Relaxed structures: SrPdAg4

One point defect at a time was put into SrPdAg4: Ag-on-Pd antisite; Ag vacancy. The perfect cell has 24 atoms. Its lattice was held, and the atoms relaxed.

SrPdAg4 (F-43m), relaxed in r2SCAN+rVV10:
{"group": "F-43m", "cell": {"a": 7.79}, "sites": [["Ag", "16e", 0.1243, 0.1243, 0.6243], ["Pd", "4c", 0.25, 0.25, 0.25], ["Sr", "4a", 0, 0, 0]]}

A neutral Ag-on-Pd antisite in SrPdAg4 (F-43m), 24-atom cell, relaxed in r2SCAN:
{"group": "P-43m", "cell": {"a": 7.843}, "sites": [["Ag", "1a", 0, 0, 0], ["Ag", "4e", 0.3743, 0.3743, 0.3743], ["Ag", "12i", 0.1262, 0.1262, 0.3751], ["Pd", "3c", 0, 0.5, 0.5], ["Sr", "4e", 0.2531, 0.2531, 0.7469]]}

A neutral Ag-on-Pd antisite in SrPdAg4 (F-43m), 24-atom cell, relaxed in PBEsol:
{"group": "P-43m", "cell": {"a": 7.75}, "sites": [["Ag", "1a", 0, 0, 0], ["Ag", "4e", 0.3743, 0.3743, 0.3743], ["Ag", "12i", 0.1262, 0.1262, 0.3752], ["Pd", "3c", 0, 0.5, 0.5], ["Sr", "4e", 0.2528, 0.2528, 0.7472]]}

A neutral Ag-on-Pd antisite in SrPdAg4 (F-43m), 24-atom cell, relaxed in r2SCAN+rVV10:
{"group": "P-43m", "cell": {"a": 7.79}, "sites": [["Ag", "1a", 0, 0, 0], ["Ag", "4e", 0.3743, 0.3743, 0.3743], ["Ag", "12i", 0.1261, 0.1261, 0.375], ["Pd", "3c", 0, 0.5, 0.5], ["Sr", "4e", 0.2529, 0.2529, 0.7471]]}

A neutral Ag vacancy in SrPdAg4 (F-43m), 24-atom cell, relaxed in r2SCAN:
{"group": "R3m", "cell": {"a": 11.092, "c": 13.585}, "sites": [["Ag", "9b", 0.0015, 0.5007, 0.3751], ["Ag", "9b", 0.0812, 0.1624, 0.544], ["Ag", "9b", 0.1646, 0.0823, 0.2047], ["Ag", "18c", 0.001, 0.2538, 0.8745], ["Pd", "3a", 0, 0, 0.7383], ["Pd", "9b", 0.0243, 0.5121, 0.7545], ["Sr", "3a", 0, 0, 0.9943], ["Sr", "9b", 0.0145, 0.5072, 0.0032]]}

A neutral Ag vacancy in SrPdAg4 (F-43m), 24-atom cell, relaxed in PBEsol:
{"group": "R3m", "cell": {"a": 10.96, "c": 13.423}, "sites": [["Ag", "9b", 0.0018, 0.5009, 0.3751], ["Ag", "9b", 0.0813, 0.1627, 0.5421], ["Ag", "9b", 0.1649, 0.0824, 0.206], ["Ag", "18c", 0.0009, 0.2531, 0.8747], ["Pd", "3a", 0, 0, 0.7406], ["Pd", "9b", 0.023, 0.5115, 0.7542], ["Sr", "3a", 0, 0, 0.9956], ["Sr", "9b", 0.0122, 0.5061, 0.0026]]}

A neutral Ag vacancy in SrPdAg4 (F-43m), 24-atom cell, relaxed in r2SCAN+rVV10:
{"group": "R3m", "cell": {"a": 11.016, "c": 13.492}, "sites": [["Ag", "9b", 0.0022, 0.5011, 0.3752], ["Ag", "9b", 0.0813, 0.1625, 0.5416], ["Ag", "9b", 0.165, 0.0825, 0.2066], ["Ag", "18c", 0.0009, 0.2529, 0.8748], ["Pd", "3a", 0, 0, 0.743], ["Pd", "9b", 0.0207, 0.5104, 0.7528], ["Sr", "3a", 0, 0, 0.9963], ["Sr", "9b", 0.0126, 0.5063, 0.0025]]}
